LuBiGa2O6 (P-3m1)

This crystal was derived from LuGaO3 (P63/mmc) by replacing 50% of the Lu by Sc in an ordered pattern, then replacing Sc by Bi.

Method
Structure relaxed by PBEsol in the program VASP. Also run on that structure: r2SCAN+rVV10 (VASP). Relaxed separately: the machine-learned potential SevenNet-l3i5.

Computing times, on virtual CPUs of a shared server
Method | k-points | One run
PBEsol (VASP) | 8×8×2 | 2 min on 1 CPU
r2SCAN+rVV10 (VASP) | 8×8×2 | 8.4 min on 1 CPU
SevenNet-l3i5 | n/a | under 1 s on 1 CPU
One run is the wall time to compute the 10-atom cell from scratch, at fixed geometry with those k-points, plus any analysis of its bands, orbitals and charges, which differs between methods.

A machine-learned potential finds that this structure, once disturbed, distorts and gains at least 15 meV per atom. Spin-orbit coupling is left out of the properties listed below, though the crystal holds Bi. PBEsol (VASP): With the Lu_3 pseudopotential, Lu's bonds to O and F come out up to about 1% shorter than in all-electron runs with the same functional, and volumes up to 4% smaller.

Structure
{"space_group": "P-3m1 (No. 164)", "abc_angstrom": [3.49, 3.49, 11.89], "angles": [90, 90, 120], "sites": [["O", "2d", 0.3333, 0.6667, 0.3979], ["O", "2c", 0, 0, 0.2338], ["O", "2d", 0.3333, 0.6667, 0.0786], ["Ga", "2d", 0.3333, 0.6667, 0.2367], ["Bi", "1b", 0, 0, 0.5], ["Lu", "1a", 0, 0, 0]]}

Properties
Property | Method and value
Band gap (eV) | PBEsol gives 1.65, r2SCAN+rVV10 gives 2.05
Formation energy (eV/atom) | PBEsol gives −2.208, SevenNet-l3i5 gives −2.107
Volume per atom (Å³) | PBEsol gives 12.54, SevenNet-l3i5 gives 12.98
Bulk modulus (GPa) | SevenNet-l3i5 gives 162
Harmonic-mean electron mass (m_e) | PBEsol gives 0.380, r2SCAN+rVV10 gives 0.402

In PBEsol the gap is indirect; the valence edge is mainly O p; the conduction edge is mainly Bi p and O s.

Stability
At 0 K, SevenNet-l3i5 finds it unstable, with imaginary vibration in a supercell of 40 atoms (down to 92i cm⁻¹).